Relaxed structures: AlGaAs2

In AlGaAs2, one Al atom in 8 was replaced by Si or Zn. All runs used one cell of 32 atoms, in which the atoms and the lattice relaxed.

AlGaAs2 (P4/mmm), relaxed in PBE (GPAW):
{"group": "P4/mmm", "cell": {"a": 3.793, "c": 5.334}, "sites": [["Al", "1c", 0.5, 0.5, 0], ["As", "1a", 0, 0, 0], ["As", "1d", 0.5, 0.5, 0.5], ["Ga", "1b", 0, 0, 0.5]]}

Si substituting for Al in AlGaAs2 (P4/mmm), 1 in 8, relaxed in PBE (GPAW):
{"group": "I4/mmm", "cell": {"a": 10.697, "c": 10.716}, "sites": [["Al", "2b", 0, 0, 0.5], ["Al", "4c", 0, 0.5, 0], ["Al", "8h", 0.2494, 0.2494, 0], ["As", "4d", 0, 0.5, 0.25], ["As", "4e", 0, 0, 0.2452], ["As", "8f", 0.25, 0.25, 0.25], ["As", "8i", 0, 0.247, 0], ["As", "8j", 0, 0.2492, 0.5], ["Ga", "16n", 0, 0.2496, 0.2496], ["Si", "2a", 0, 0, 0]]}

Zn substituting for Al in AlGaAs2 (P4/mmm), 1 in 8, relaxed in PBE (GPAW):
{"group": "I4/mmm", "cell": {"a": 10.719, "c": 10.695}, "sites": [["Al", "2b", 0, 0, 0.5], ["Al", "4c", 0, 0.5, 0], ["Al", "8h", 0.2494, 0.2494, 0], ["As", "4d", 0, 0.5, 0.25], ["As", "4e", 0, 0, 0.2549], ["As", "8f", 0.25, 0.25, 0.25], ["As", "8i", 0, 0.2536, 0], ["As", "8j", 0, 0.25, 0.5], ["Ga", "16n", 0, 0.2493, 0.249], ["Zn", "2a", 0, 0, 0]]}
